Crystal record: In4BP2Sb3 (C2)

This crystal was built from In4GaP2Sb3 (C2; itself made from InSb by substitution) by replacing Ga by B.

The geometry is from PBEsol (VASP, 520 eV cutoff) under symmetry constraints. Values from the machine-learned potential PET-OMat-S follow a separate relaxation.

Computing times, on virtual CPUs of a shared Intel Xeon server
Method | k-points | One run
PBEsol (VASP) | 10×8×10 | 2.6 min on 16 CPUs
PET-OMat-S | n/a | under 1 s on 1 CPU
One run is the wall time to compute the 10-atom cell from scratch, at fixed geometry with those k-points, plus any analysis of its bands, orbitals and charges, which differs between methods.

A machine-learned potential finds that this structure, once disturbed, distorts and gains at least 142 meV per atom. The formation energy's elemental references include orthorhombic P. The density of states is a broadened average over interpolated bands, and can be 20% or more from the value at the Fermi level itself.

data_In4BP2Sb3
_symmetry_space_group_name_H-M 'C2'
_symmetry_Int_Tables_number 5
_cell_length_a 3.127
_cell_length_b 39.841
_cell_length_c 3.873
_cell_angle_alpha 90
_cell_angle_beta 113.55
_cell_angle_gamma 90
loop_
_atom_site_label
_atom_site_fract_x
_atom_site_fract_y
_atom_site_fract_z
P1 0 0.1993 0
P2 0 0.6085 0
B1 0 0.3437 0.5
In1 0 0.9446 0.5
In2 0 0.745 0.5
In3 0 0.1539 0.5
In4 0 0.5629 0.5
Sb1 0 0.0051 0
Sb2 0 0.3809 0
Sb3 0 0.8062 0

Formation energy (eV/atom): PBEsol gives 0.291, PET-OMat-S gives 0.316
Volume per atom (Å³): PBEsol gives 22.12, PET-OMat-S gives 23.72
Density of states at E_F (states/eV per atom): PBEsol gives 0.44

It has no band gap in PBEsol. r2SCAN in the program VASP has no result, as its cell changes shape by over a third as it relaxes.

At 0 K, PET-OMat-S finds it unstable, with imaginary vibration at the zone centre (down to 30i cm⁻¹). In PBEsol it is unstable against its elements.